Relaxed structures: LiScPdSn

Films of LiScPdSn with (110) faces were cut to different thicknesses. Each has the bulk's composition, and bare surfaces. The in-plane lattice was held at the bulk's, and all atoms relaxed.

LiScPdSn (F-43m), relaxed in r2SCAN:
{"group": "F-43m", "cell": {"a": 6.494}, "sites": [["Li", "4a", 0, 0, 0], ["Pd", "4b", 0, 0, 0.5], ["Sc", "4c", 0.25, 0.25, 0.25], ["Sn", "4d", 0.25, 0.25, 0.75]]}

LiScPdSn (F-43m), relaxed in PBEsol:
{"group": "F-43m", "cell": {"a": 6.444}, "sites": [["Li", "4a", 0, 0, 0], ["Pd", "4b", 0, 0, 0.5], ["Sc", "4c", 0.25, 0.25, 0.25], ["Sn", "4d", 0.25, 0.25, 0.75]]}

LiScPdSn (F-43m), relaxed in r2SCAN+D3(BJ):
{"group": "F-43m", "cell": {"a": 6.449}, "sites": [["Li", "4a", 0, 0, 0], ["Pd", "4b", 0, 0, 0.5], ["Sc", "4c", 0.25, 0.25, 0.25], ["Sn", "4d", 0.25, 0.25, 0.75]]}

The (110) surface of LiScPdSn (F-43m), 4.6 Å film, relaxed in r2SCAN:
8
Lattice="6.4945 0 0 0 4.5923 0 0 0 15.2785" pbc="T T F"
Li 2.55 2.296 5.106
Sn 1.835 0 6.409
Pd 0.221 2.296 6.598
Sc 5.136 0 6.822
Sc 1.889 2.296 8.457
Pd 3.468 0 8.68
Sn 5.082 2.296 8.869
Li 5.798 0 10.172

The (110) surface of LiScPdSn (F-43m), 4.6 Å film, relaxed in PBEsol:
8
Lattice="6.4435 0 0 0 4.5563 0 0 0 15.2785" pbc="T T F"
Li 2.648 2.278 5.241
Sn 1.771 0 6.458
Pd 0.195 2.278 6.589
Sc 5.051 0 6.789
Sc 1.829 2.278 8.489
Pd 3.417 0 8.69
Sn 4.993 2.278 8.82
Li 5.87 0 10.038

The (110) surface of LiScPdSn (F-43m), 4.6 Å film, relaxed in r2SCAN+D3(BJ):
8
Lattice="6.4493 0 0 0 4.5604 0 0 0 15.2785" pbc="T T F"
Li 2.561 2.28 5.109
Sn 1.824 0 6.403
Pd 0.21 2.28 6.583
Sc 5.079 0 6.811
Sc 1.854 2.28 8.468
Pd 3.435 0 8.696
Sn 5.048 2.28 8.876
Li 5.786 0 10.17

The (110) surface of LiScPdSn (F-43m), 6.8 Å film, relaxed in r2SCAN:
12
Lattice="6.4945 0 0 0 4.5923 0 0 0 17.5571" pbc="T T F"
Li 2.304 2.296 5.04
Sn 1.793 0 6.399
Sc 4.99 0 6.591
Pd 0.191 2.296 6.748
Li 0.291 0 8.779
Pd 3.459 0 8.779
Sc 1.95 2.296 8.779
Sn 4.97 2.296 8.779
Pd 0.191 2.296 10.809
Sc 4.99 0 10.966
Sn 1.793 0 11.158
Li 2.304 2.296 12.517

The (110) surface of LiScPdSn (F-43m), 6.8 Å film, relaxed in PBEsol:
12
Lattice="6.4435 0 0 0 4.5563 0 0 0 17.5571" pbc="T T F"
Li 2.398 2.278 5.13
Sn 1.759 0 6.432
Sc 4.93 0 6.585
Pd 0.17 2.278 6.739
Li 0.246 0 8.779
Pd 3.411 0 8.779
Sc 1.908 2.278 8.779
Sn 4.917 2.278 8.779
Pd 0.17 2.278 10.818
Sc 4.93 0 10.972
Sn 1.759 0 11.125
Li 2.398 2.278 12.427

The (110) surface of LiScPdSn (F-43m), 6.8 Å film, relaxed in r2SCAN+D3(BJ):
12
Lattice="6.4493 0 0 0 4.5604 0 0 0 17.5571" pbc="T T F"
Li 2.317 2.28 5.05
Sn 1.781 0 6.4
Sc 4.949 0 6.583
Pd 0.183 2.28 6.738
Li 0.274 0 8.779
Pd 3.427 0 8.779
Sc 1.924 2.28 8.779
Sn 4.935 2.28 8.779
Pd 0.183 2.28 10.819
Sc 4.949 0 10.974
Sn 1.781 0 11.157
Li 2.317 2.28 12.507

The (110) surface of LiScPdSn (F-43m), 9.1 Å film, relaxed in r2SCAN:
16
Lattice="6.4945 0 0 0 4.5923 0 0 0 19.8356" pbc="T T F"
Li 2.295 2.296 5.059
Sn 1.75 0 6.417
Sc 4.892 0 6.6
Pd 0.104 2.296 6.677
Sc 1.869 2.296 8.628
Li 0.163 0 8.788
Sn 4.969 2.296 8.77
Pd 3.442 0 8.887
Pd 0.195 2.296 10.949
Li 3.41 2.296 11.047
Sn 1.722 0 11.066
Sc 5.116 0 11.208
Pd 3.351 0 13.158
Sc 1.644 2.296 13.236
Sn 4.997 2.296 13.419
Li 5.542 0 14.776

The (110) surface of LiScPdSn (F-43m), 9.1 Å film, relaxed in PBEsol:
16
Lattice="6.4435 0 0 0 4.5563 0 0 0 19.8356" pbc="T T F"
Li 2.385 2.278 5.165
Sn 1.721 0 6.464
Sc 4.848 0 6.607
Pd 0.095 2.278 6.684
Sc 1.829 2.278 8.651
Li 0.141 0 8.799
Sn 4.916 2.278 8.774
Pd 3.395 0 8.884
Pd 0.174 2.278 10.951
Li 3.363 2.278 11.036
Sn 1.694 0 11.062
Sc 5.051 0 11.185
Pd 3.317 0 13.152
Sc 1.627 2.278 13.229
Sn 4.943 2.278 13.372
Li 5.607 0 14.671

The (110) surface of LiScPdSn (F-43m), 9.1 Å film, relaxed in r2SCAN+D3(BJ):
16
Lattice="6.4493 0 0 0 4.5604 0 0 0 19.8356" pbc="T T F"
Li 2.316 2.28 5.081
Sn 1.739 0 6.425
Sc 4.858 0 6.596
Pd 0.098 2.28 6.674
Sc 1.844 2.28 8.638
Li 0.152 0 8.793
Sn 4.931 2.28 8.773
Pd 3.41 0 8.888
Pd 0.185 2.28 10.947
Li 3.377 2.28 11.043
Sn 1.707 0 11.063
Sc 5.068 0 11.197
Pd 3.323 0 13.162
Sc 1.633 2.28 13.239
Sn 4.964 2.28 13.41
Li 5.541 0 14.755

The (110) surface of LiScPdSn (F-43m), 11.4 Å film, relaxed in r2SCAN:
20
Lattice="6.4945 0 0 0 4.5923 0 0 0 22.1142" pbc="T T F"
Li 2.28 2.296 5.047
Sn 1.719 0 6.39
Sc 4.878 0 6.584
Pd 0.072 2.296 6.678
Sc 1.822 2.296 8.628
Li 0.173 0 8.758
Pd 3.383 0 8.823
Sn 4.951 2.296 8.793
Sn 1.719 0 11.057
Sc 5.002 0 11.057
Pd 0.144 2.296 11.057
Li 3.285 2.296 11.057
Pd 3.383 0 13.291
Sn 4.951 2.296 13.321
Li 0.173 0 13.356
Sc 1.822 2.296 13.486
Pd 0.072 2.296 15.437
Sc 4.878 0 15.531
Sn 1.719 0 15.724
Li 2.28 2.296 17.067

The (110) surface of LiScPdSn (F-43m), 11.4 Å film, relaxed in PBEsol:
20
Lattice="6.4435 0 0 0 4.5563 0 0 0 22.1142" pbc="T T F"
Li 2.369 2.278 5.161
Sn 1.692 0 6.447
Sc 4.837 0 6.599
Pd 0.066 2.278 6.693
Sc 1.788 2.278 8.658
Li 0.148 0 8.78
Pd 3.345 0 8.834
Sn 4.901 2.278 8.805
Sn 1.698 0 11.057
Sc 4.951 0 11.057
Pd 0.128 2.278 11.057
Li 3.26 2.278 11.057
Li 0.148 0 13.334
Pd 3.345 0 13.28
Sn 4.901 2.278 13.309
Sc 1.788 2.278 13.456
Pd 0.066 2.278 15.421
Sc 4.837 0 15.516
Sn 1.692 0 15.668
Li 2.369 2.278 16.953

The (110) surface of LiScPdSn (F-43m), 11.4 Å film, relaxed in r2SCAN+D3(BJ):
20
Lattice="6.4493 0 0 0 4.5604 0 0 0 22.1142" pbc="T T F"
Li 2.304 2.28 5.078
Sn 1.709 0 6.407
Sc 4.844 0 6.588
Pd 0.069 2.28 6.682
Sc 1.798 2.28 8.647
Li 0.161 0 8.769
Pd 3.353 0 8.833
Sn 4.914 2.28 8.801
Sn 1.704 0 11.057
Sc 4.961 0 11.057
Pd 0.137 2.28 11.057
Li 3.262 2.28 11.057
Li 0.161 0 13.345
Pd 3.353 0 13.281
Sn 4.914 2.28 13.313
Sc 1.798 2.28 13.467
Pd 0.069 2.28 15.432
Sc 4.844 0 15.527
Sn 1.709 0 15.707
Li 2.304 2.28 17.037
